Relaxed structures: CdZn2O3

In CdZn2O3, every Cd atom was replaced by Mg, Ge or Sn. Each began in the structure of CdZn2O3, and the atoms and the lattice relaxed within its symmetry.

SnZn2O3 (P3m1), unstable to distortion according to a learned potential, relaxed in PBEsol:
{"group": "P3m1", "cell": {"a": 3.275, "c": 17.657}, "sites": [["O", "1a", 0, 0, 0.0537], ["O", "1a", 0, 0, 0.341], ["O", "1a", 0, 0, 0.6919], ["O", "1c", "2/3", "1/3", 0.1978], ["O", "1c", "2/3", "1/3", 0.5501], ["O", "1c", "2/3", "1/3", 0.9097], ["Sn", "1a", 0, 0, 0.4834], ["Sn", "1a", 0, 0, 0.8409], ["Zn", "1a", 0, 0, 0.1682], ["Zn", "1c", "2/3", "1/3", 0.024], ["Zn", "1c", "2/3", "1/3", 0.3119], ["Zn", "1c", "2/3", "1/3", 0.6667]]}

MgZn2O3 (P3m1), held on the lattice of CdZn2O3, relaxed in PBEsol:
{"group": "P3m1", "cell": {"a": 3.314, "c": 16.501}, "sites": [["Mg", "1a", 0, 0, 0.5009], ["Mg", "1a", 0, 0, 0.8344], ["O", "1a", 0, 0, 0.0403], ["O", "1a", 0, 0, 0.3744], ["O", "1a", 0, 0, 0.7079], ["O", "1c", "2/3", "1/3", 0.2068], ["O", "1c", "2/3", "1/3", 0.5407], ["O", "1c", "2/3", "1/3", 0.8742], ["Zn", "1a", 0, 0, 0.1651], ["Zn", "1c", "2/3", "1/3", 0.3314], ["Zn", "1c", "2/3", "1/3", 0.6648], ["Zn", "1c", "2/3", "1/3", 0.9985]]}
